Orthorhombic BaInSn4 from first principles

BaInSn4 was modelled from SrInSn4 (Immm) by replacing Sr by Ba.

VASP relaxed the cell in r2SCAN, with PBE PAW potentials (In_d, Sn_d, Ba_sv_GW), a 520 eV cutoff, Gaussian smearing of 0.1 eV. A copy was also relaxed with PBEsol (VASP), the machine-learned potential MACE-MPA-0 and SCAN+rVV10 (VASP).

Computing times, on virtual CPUs of a shared Intel Xeon server
Method | k-points | One run
r2SCAN (VASP) | 10×10×10 | 4.4 min on 16 CPUs
PBEsol (VASP) | 10×10×10 | 1.8 min on 12 CPUs
r2SCAN+SOC (VASP) | 10×10×10 | 31 min on 16 CPUs
SCAN+rVV10 (VASP) | 10×10×10 | 6 min on 16 CPUs
MACE-MPA-0 | n/a | under 1 s on 1 CPU
One run is the wall time to compute the 6-atom cell from scratch, at fixed geometry with those k-points, plus any analysis of its bands, orbitals and charges, which differs between methods.

Optical values are for the mean permittivity over polarisations, from direct transitions, broadened by 0.1 eV or more, and lack excitons, local fields and phonons. They have a k-mesh of their own (16×16×16), which can leave them a few per cent off. Free electrons have Gaussian fillings of 0.2 eV here, and an assumed damping of 0.1 eV. In tests on known metals, the reflectance of orange or red light was typically 5 points off, but up to 30 in coloured ones such as copper and gold. In tests on known crystals, the index and extinction at 193 nm were typically 0.1 off, and at times 0.6. SCAN+rVV10 is the meta-GGA SCAN with nonlocal correlation for dispersion forces. The density of states is a broadened average over interpolated bands, and can be 20% or more from the value at the Fermi level itself.

Property | r2SCAN | PBEsol | MACE-MPA-0 | SCAN+rVV10
Formation energy (eV/atom) | −0.325 | −0.364 | −0.308 | −0.384
Volume per atom (Å³) | 31.01 | 29.45 | 31.24 | 30.00
Reflectance at 589 nm (%) | 67.4 | 70.3 | n/a | n/a
Refractive index at 589 nm | 2.55 | 2.52 | n/a | n/a
Extinction coefficient at 193 nm | 2.02 | 1.97 | n/a | n/a
Bulk modulus (GPa) | n/a | n/a | 33 | n/a
Density of states at E_F (states/eV per atom) | 0.35 | 0.40 | n/a | 0.38

It has no band gap in r2SCAN.

At 0 K, MACE-MPA-0 finds no imaginary vibration in a supercell of 48 atoms.

The crystal is orthorhombic, Immm (No. 71), with a = 4.555 Å, b = 7.411 Å, c = 11.024 Å. Its sites are Ba 2a (0, 0, 0); In 2d (0, 1/2, 0); Sn 8l (0, 0.198, 0.3298).